Relaxed structures: AlSiO3

The outermost plane of O on both faces of a (10-10) film of AlSiO3 was replaced by S, Se or Te. The film has 20 atoms in its cell. They relaxed, at the in-plane lattice that an earlier step gave it.

A (10-10) film of AlSiO3, about 8 Å thick (on the ordered crystal's own axes), relaxed in PBEsol:
20
Lattice="4.7273 0 0 0 5.588 0 0 0 19.8233" pbc="T T F"
O 1.374 1.117 6.471
O 3.353 4.471 6.471
Al 0 0 6.714
Si 2.24 1.631 7.779
Si 2.487 3.957 7.779
O 3.822 1.052 7.862
O 0.905 4.536 7.862
O 1.533 1.06 9.204
O 3.194 4.528 9.204
Al 0 0 9.301
Al 2.364 0 10.522
O 3.897 1.06 10.619
O 0.831 4.528 10.619
O 1.459 1.052 11.961
Si 4.604 1.631 12.045
Si 0.124 3.957 12.045
O 3.269 4.536 11.961
Al 2.364 0 13.109
O 3.738 1.117 13.352
O 0.99 4.471 13.352

A (10-10) film of AlSiO3, about 8 Å thick (on the ordered crystal's own axes), relaxed in r2SCAN:
20
Lattice="4.7273 0 0 0 5.588 0 0 0 19.8233" pbc="T T F"
O 1.373 1.116 6.496
O 3.355 4.472 6.496
Al 0 0 6.726
Si 2.244 1.633 7.79
Si 2.483 3.955 7.79
O 3.816 1.046 7.865
O 0.911 4.542 7.865
O 1.535 1.054 9.204
O 3.192 4.534 9.204
Al 0 0 9.305
Al 2.364 0 10.518
O 3.899 1.054 10.62
O 0.828 4.534 10.62
O 1.453 1.046 11.958
Si 4.608 1.633 12.033
Si 0.12 3.955 12.033
O 3.275 4.542 11.958
Al 2.364 0 13.098
O 3.736 1.116 13.327
O 0.991 4.472 13.327

A (10-10) film of AlSiO3, about 8 Å thick (on the ordered crystal's own axes), with S for the outermost O, relaxed in PBEsol:
20
Lattice="4.7273 0 0 0 5.588 0 0 0 19.8814" pbc="T T F"
S 1.487 1.464 5.922
S 3.241 4.124 5.922
Al 0 0 6.588
O 3.858 0.973 7.887
Si 2.328 1.662 7.894
Si 2.399 3.926 7.894
O 0.869 4.615 7.887
O 1.549 1.053 9.25
O 3.178 4.535 9.25
Al 0 0 9.284
Al 2.364 0 10.598
O 3.913 1.053 10.632
O 0.815 4.535 10.632
O 1.495 0.973 11.995
Si 4.692 1.662 11.987
Si 0.035 3.926 11.987
O 3.232 4.615 11.995
Al 2.364 0 13.293
S 3.85 1.464 13.96
S 0.877 4.124 13.96

A (10-10) film of AlSiO3, about 8 Å thick (on the ordered crystal's own axes), with S for the outermost O, relaxed in r2SCAN:
20
Lattice="4.7273 0 0 0 5.588 0 0 0 19.8814" pbc="T T F"
S 1.474 1.459 5.943
S 3.253 4.129 5.943
Al 0 0 6.607
O 3.851 0.971 7.896
Si 2.332 1.665 7.905
Si 2.396 3.923 7.905
O 0.876 4.617 7.896
O 1.551 1.047 9.247
O 3.176 4.541 9.247
Al 0 0 9.288
Al 2.364 0 10.594
O 3.915 1.047 10.634
O 0.813 4.541 10.634
O 1.488 0.971 11.985
Si 4.695 1.665 11.976
Si 0.032 3.923 11.976
O 3.239 4.617 11.985
Al 2.364 0 13.274
S 3.838 1.459 13.938
S 0.89 4.129 13.938

A (10-10) film of AlSiO3, about 8 Å thick (on the ordered crystal's own axes), with Se for the outermost O, relaxed in PBEsol:
20
Lattice="4.7273 0 0 0 5.588 0 0 0 19.8814" pbc="T T F"
Se 1.502 1.524 5.758
Se 3.225 4.064 5.758
Al 0 0 6.566
O 3.871 0.971 7.889
Si 2.346 1.666 7.901
Si 2.381 3.922 7.901
O 0.856 4.617 7.889
O 1.555 1.05 9.248
O 3.172 4.538 9.248
Al 0 0 9.281
Al 2.364 0 10.601
O 3.919 1.05 10.633
O 0.809 4.538 10.633
O 1.508 0.971 11.993
Si 4.71 1.666 11.98
Si 0.018 3.922 11.98
O 3.219 4.617 11.993
Al 2.364 0 13.315
Se 3.866 1.524 14.123
Se 0.862 4.064 14.123

A (10-10) film of AlSiO3, about 8 Å thick (on the ordered crystal's own axes), with Se for the outermost O, relaxed in r2SCAN:
20
Lattice="4.7273 0 0 0 5.588 0 0 0 19.8814" pbc="T T F"
Se 1.485 1.516 5.779
Se 3.243 4.072 5.779
Al 0 0 6.589
O 3.864 0.969 7.899
Si 2.348 1.669 7.912
Si 2.379 3.919 7.912
O 0.864 4.619 7.899
O 1.557 1.044 9.246
O 3.171 4.544 9.246
Al 0 0 9.285
Al 2.364 0 10.596
O 3.92 1.044 10.636
O 0.807 4.544 10.636
O 1.5 0.969 11.983
Si 4.712 1.669 11.97
Si 0.015 3.919 11.97
O 3.227 4.619 11.983
Al 2.364 0 13.292
Se 3.848 1.516 14.102
Se 0.879 4.072 14.102

A (10-10) film of AlSiO3, about 8 Å thick (on the ordered crystal's own axes), with Te for the outermost O, relaxed in PBEsol:
20
Lattice="4.7273 0 0 0 5.588 0 0 0 19.8814" pbc="T T F"
Te 1.491 1.557 5.466
Te 3.237 4.031 5.466
Al 0 0 6.59
O 3.892 0.986 7.906
Si 2.357 1.664 7.879
Si 2.37 3.924 7.879
O 0.835 4.602 7.906
O 1.565 1.049 9.235
O 3.162 4.539 9.235
Al 0 0 9.294
Al 2.364 0 10.587
O 3.928 1.049 10.647
O 0.799 4.539 10.647
O 1.529 0.986 11.975
Si 4.721 1.664 12.002
Si 0.007 3.924 12.002
O 3.199 4.602 11.975
Al 2.364 0 13.292
Te 3.854 1.557 14.415
Te 0.873 4.031 14.415

A (10-10) film of AlSiO3, about 8 Å thick (on the ordered crystal's own axes), with Te for the outermost O, relaxed in r2SCAN:
20
Lattice="4.7273 0 0 0 5.588 0 0 0 19.8814" pbc="T T F"
Te 1.474 1.551 5.483
Te 3.253 4.037 5.483
Al 0 0 6.611
O 3.884 0.981 7.916
Si 2.361 1.668 7.892
Si 2.367 3.92 7.892
O 0.844 4.607 7.916
O 1.566 1.043 9.233
O 3.161 4.545 9.233
Al 0 0 9.298
Al 2.364 0 10.583
O 3.93 1.043 10.648
O 0.797 4.545 10.648
O 1.52 0.981 11.966
Si 4.724 1.668 11.989
Si 0.003 3.92 11.989
O 3.207 4.607 11.966
Al 2.364 0 13.271
Te 3.838 1.551 14.398
Te 0.89 4.037 14.398
